Orthorhombic IrPtCu2Al8 from first principles

The starting structure is that of Al2Cu (I4/mcm), with 1/4 of the Cu replaced by Pt and 1/4 of the Cu replaced by Ir in one ordered arrangement.

How was it computed?
Structure relaxed by PBE in the program VASP. Relaxed separately: the machine-learned potential MACE-MPA-0.

Computing times, on virtual CPUs of a shared server
Method | k-points | One run
PBE (VASP) | 7×7×4 | not given
r2SCAN (GPAW) | 7×7×4 | 4.3 min on 6 CPUs
MACE-MPA-0 | n/a | under 1 s on 1 CPU
One run is the wall time to compute the 12-atom cell from scratch, at fixed geometry with those k-points, plus any analysis of its bands, orbitals and charges, which differs between methods.

The density of states is a broadened average over interpolated bands, and can be 20% or more from the value at the Fermi level itself.

Where are the atoms?
The crystal is orthorhombic (C222). Its primitive cell in POSCAR format:
IrPtCu2Al8
1.0
2.4943 -4.3358 0
2.4943 4.3358 0
0 0 8.6193
Al Cu Ir Pt
8 2 1 1
Direct
0.6639 0.8487 0.7523
0 0.5 0.5936
0 0.5 0.9108
0.3361 0.1513 0.7523
0.1513 0.3361 0.2477
0.5 0 0.0892
0.5 0 0.4064
0.8487 0.6639 0.2477
0.5 0.5 0
0 0 0.5
0 0 0
0.5 0.5 0.5

What does the calculation predict?
Formation energy (eV/atom): PBE gives −0.439, MACE-MPA-0 gives −0.473
Volume per atom (Å³): PBE gives 15.54, MACE-MPA-0 gives 15.47
Bulk modulus (GPa): MACE-MPA-0 gives 149
Density of states within 0.4 eV of E_F (states/eV per atom): PBE gives 0.39

It has no band gap in PBE.

What is known of its stability?
At 0 K, MACE-MPA-0 finds no imaginary vibration in a supercell of 48 atoms.